Relaxed structures: MoPt2Si3

One point defect at a time was put into MoPt2Si3: Mo vacancy; Pt vacancy (5-fold site). The perfect cell has 24 atoms. Its lattice was held, and the atoms relaxed.

A neutral Mo vacancy in MoPt2Si3 (Pmc21), 24-atom cell, relaxed in r2SCAN (VASP):
23
Lattice="-3.4925 0 -5.4998 3.4925 0 -5.4998 0 -9.2054 0" pbc="T T T"
Pt 0 -6.569 -10.99
Mo 0 -3.683 -10.996
Si 0 -8.051 -9.106
Mo 0 -5.568 -8.319
Pt 0 -2.637 -8.133
Si -1.715 -7.155 -7.241
Si 1.715 -7.155 -7.241
Si -1.712 -4.04 -7.22
Si 1.712 -4.04 -7.22
Si 0 -1.15 -6.337
Pt -1.765 -8.938 -5.512
Pt 1.765 -8.938 -5.512
Pt 0 -6.524 -5.503
Si -1.671 -5.091 -4.608
Si 1.671 -5.091 -4.608
Si -1.725 -2.094 -4.471
Si 1.725 -2.094 -4.471
Si 0 -8.017 -3.63
Pt 0 -2.655 -2.815
Pt -1.738 -0.289 -2.763
Pt 1.738 -0.289 -2.763
Mo 0 -5.564 -2.711
Si 0 -1.197 -0.891

A neutral Mo vacancy in MoPt2Si3 (Pmc21), 24-atom cell, relaxed in PBEsol (VASP):
23
Lattice="-3.4904 0 -5.4667 3.4904 0 -5.4667 0 -9.1431 0" pbc="T T T"
Si 0 -8.013 -9.06
Mo 0 -5.53 -8.278
Pt 0 -2.622 -8.11
Si -1.716 -7.104 -7.203
Si 1.716 -7.104 -7.203
Si -1.698 -4.016 -7.162
Si 1.698 -4.016 -7.162
Si 0 -1.135 -6.306
Pt -1.763 -8.853 -5.457
Pt 1.763 -8.853 -5.457
Pt 0 -6.467 -5.481
Si -1.662 -5.04 -4.568
Si 1.662 -5.04 -4.568
Si -1.716 -2.091 -4.46
Si 1.716 -2.091 -4.46
Si 0 -7.972 -3.616
Pt 0 -2.657 -2.807
Mo 0 -5.523 -2.692
Pt -1.732 -0.314 -2.726
Pt 1.732 -0.314 -2.726
Si 0 -1.178 -0.894
Pt 0 -6.512 -0.001
Mo 0 -3.659 0.001

A neutral Pt vacancy (5-fold site) in MoPt2Si3 (Pmc21), 24-atom cell, relaxed in r2SCAN (VASP):
23
Lattice="-3.4925 0 -5.4998 3.4925 0 -5.4998 0 -9.2054 0" pbc="T T T"
Mo 0 -3.65 -10.991
Si 0 -7.919 -9.253
Mo 0 -5.57 -8.302
Pt 0 -2.647 -8.221
Pt -1.703 -0.259 -8.241
Pt 1.703 -0.259 -8.241
Si -1.767 -4.037 -7.274
Si 1.767 -4.037 -7.274
Si -1.762 -7.147 -7.22
Si 1.762 -7.147 -7.22
Si 0 -1.117 -6.354
Pt -1.843 -8.888 -5.486
Pt 1.843 -8.888 -5.486
Pt 0 -6.605 -5.497
Mo 0 -3.638 -5.475
Si -1.776 -5.27 -4.583
Si 1.776 -5.27 -4.583
Si -1.752 -2.041 -4.463
Si 1.752 -2.041 -4.463
Si 0 -8.063 -3.59
Mo 0 -5.572 -2.74
Pt 0 -2.639 -2.742
Si 0 -1.187 -0.861
